Relaxed structures: SrFeO3

In SrFeO3, one Fe atom in 8 was replaced by Al, Cu or Zn. All runs used one cell of 40 atoms, in which the atoms and the lattice relaxed.

Al substituting for Fe in SrFeO3 (Pm-3m), 1 in 8, spin-polarized, relaxed in r2SCAN:
{"group": "Pm-3m", "cell": {"a": 7.629}, "sites": [["Al", "1a", 0, 0, 0], ["Fe", "1b", 0.5, 0.5, 0.5], ["Fe", "3c", 0, 0.5, 0.5], ["Fe", "3d", 0, 0, 0.5], ["O", "6e", 0, 0, 0.2532], ["O", "6f", 0.2492, 0.5, 0.5], ["O", "12h", 0, 0.2504, 0.5], ["Sr", "8g", 0.2491, 0.2491, 0.2491]]}

Al substituting for Fe in SrFeO3 (Pm-3m), 1 in 8, spin-polarized, relaxed in PBEsol:
{"group": "Pm-3m", "cell": {"a": 7.558}, "sites": [["Al", "1a", 0, 0, 0], ["Fe", "1b", 0.5, 0.5, 0.5], ["Fe", "3c", 0, 0.5, 0.5], ["Fe", "3d", 0, 0, 0.5], ["O", "6e", 0, 0, 0.2539], ["O", "6f", 0.2508, 0.5, 0.5], ["O", "12h", 0, 0.2504, 0.5], ["Sr", "8g", 0.2501, 0.2501, 0.2501]]}

Al substituting for Fe in SrFeO3 (Pm-3m), 1 in 8, spin-polarized, relaxed in r2SCAN+rVV10:
{"group": "Pm-3m", "cell": {"a": 7.606}, "sites": [["Al", "1a", 0, 0, 0], ["Fe", "1b", 0.5, 0.5, 0.5], ["Fe", "3c", 0, 0.5, 0.5], ["Fe", "3d", 0, 0, 0.5], ["O", "6e", 0, 0, 0.2532], ["O", "6f", 0.2492, 0.5, 0.5], ["O", "12h", 0, 0.2503, 0.5], ["Sr", "8g", 0.2492, 0.2492, 0.2492]]}

Al substituting for Fe in SrFeO3 (Pm-3m), 1 in 8, spin-polarized, relaxed in HSE06:
{"group": "Pm-3m", "cell": {"a": 7.638}, "sites": [["Al", "1a", 0, 0, 0], ["Fe", "1b", 0.5, 0.5, 0.5], ["Fe", "3c", 0, 0.5, 0.5], ["Fe", "3d", 0, 0, 0.5], ["O", "6e", 0, 0, 0.2539], ["O", "6f", 0.2469, 0.5, 0.5], ["O", "12h", 0, 0.2503, 0.5], ["Sr", "8g", 0.2487, 0.2487, 0.2487]]}

Cu substituting for Fe in SrFeO3 (Pm-3m), 1 in 8, spin-polarized, relaxed in r2SCAN (doubtful):
{"group": "Pm-3m", "cell": {"a": 7.652}, "sites": [["Cu", "1a", 0, 0, 0], ["Fe", "1b", 0.5, 0.5, 0.5], ["Fe", "3c", 0, 0.5, 0.5], ["Fe", "3d", 0, 0, 0.5], ["O", "6e", 0, 0, 0.2604], ["O", "6f", 0.251, 0.5, 0.5], ["O", "12h", 0, 0.2522, 0.5], ["Sr", "8g", 0.2482, 0.2482, 0.2482]]}

Cu substituting for Fe in SrFeO3 (Pm-3m), 1 in 8, spin-polarized, relaxed in PBEsol:
{"group": "Pm-3m", "cell": {"a": 7.576}, "sites": [["Cu", "1a", 0, 0, 0], ["Fe", "1b", 0.5, 0.5, 0.5], ["Fe", "3c", 0, 0.5, 0.5], ["Fe", "3d", 0, 0, 0.5], ["O", "6e", 0, 0, 0.2611], ["O", "6f", 0.2505, 0.5, 0.5], ["O", "12h", 0, 0.2522, 0.5], ["Sr", "8g", 0.2488, 0.2488, 0.2488]]}

Cu substituting for Fe in SrFeO3 (Pm-3m), 1 in 8, spin-polarized, relaxed in r2SCAN+rVV10 (doubtful):
{"group": "Pm-3m", "cell": {"a": 7.628}, "sites": [["Cu", "1a", 0, 0, 0], ["Fe", "1b", 0.5, 0.5, 0.5], ["Fe", "3c", 0, 0.5, 0.5], ["Fe", "3d", 0, 0, 0.5], ["O", "6e", 0, 0, 0.26], ["O", "6f", 0.2509, 0.5, 0.5], ["O", "12h", 0, 0.252, 0.5], ["Sr", "8g", 0.2482, 0.2482, 0.2482]]}

Zn substituting for Fe in SrFeO3 (Pm-3m), 1 in 8, spin-polarized, relaxed in r2SCAN:
{"group": "Pm-3m", "cell": {"a": 7.662}, "sites": [["Fe", "1b", 0.5, 0.5, 0.5], ["Fe", "3c", 0, 0.5, 0.5], ["Fe", "3d", 0, 0, 0.5], ["O", "6e", 0, 0, 0.2651], ["O", "6f", 0.252, 0.5, 0.5], ["O", "12h", 0, 0.2521, 0.5], ["Sr", "8g", 0.2486, 0.2486, 0.2486], ["Zn", "1a", 0, 0, 0]]}

Zn substituting for Fe in SrFeO3 (Pm-3m), 1 in 8, spin-polarized, relaxed in PBEsol:
{"group": "Pm-3m", "cell": {"a": 7.592}, "sites": [["Fe", "1b", 0.5, 0.5, 0.5], ["Fe", "3c", 0, 0.5, 0.5], ["Fe", "3d", 0, 0, 0.5], ["O", "6e", 0, 0, 0.2651], ["O", "6f", 0.2508, 0.5, 0.5], ["O", "12h", 0, 0.2527, 0.5], ["Sr", "8g", 0.2495, 0.2495, 0.2495], ["Zn", "1a", 0, 0, 0]]}

Zn substituting for Fe in SrFeO3 (Pm-3m), 1 in 8, spin-polarized, relaxed in r2SCAN+rVV10:
{"group": "Pm-3m", "cell": {"a": 7.638}, "sites": [["Fe", "1b", 0.5, 0.5, 0.5], ["Fe", "3c", 0, 0.5, 0.5], ["Fe", "3d", 0, 0, 0.5], ["O", "6e", 0, 0, 0.2645], ["O", "6f", 0.2517, 0.5, 0.5], ["O", "12h", 0, 0.2518, 0.5], ["Sr", "8g", 0.2487, 0.2487, 0.2487], ["Zn", "1a", 0, 0, 0]]}

Zn substituting for Fe in SrFeO3 (Pm-3m), 1 in 8, spin-polarized, relaxed in HSE06:
{"group": "Pm-3m", "cell": {"a": 7.671}, "sites": [["Fe", "1b", 0.5, 0.5, 0.5], ["Fe", "3c", 0, 0.5, 0.5], ["Fe", "3d", 0, 0, 0.5], ["O", "6e", 0, 0, 0.2672], ["O", "6f", 0.2534, 0.5, 0.5], ["O", "12h", 0, 0.2532, 0.5], ["Sr", "8g", 0.249, 0.249, 0.249], ["Zn", "1a", 0, 0, 0]]}
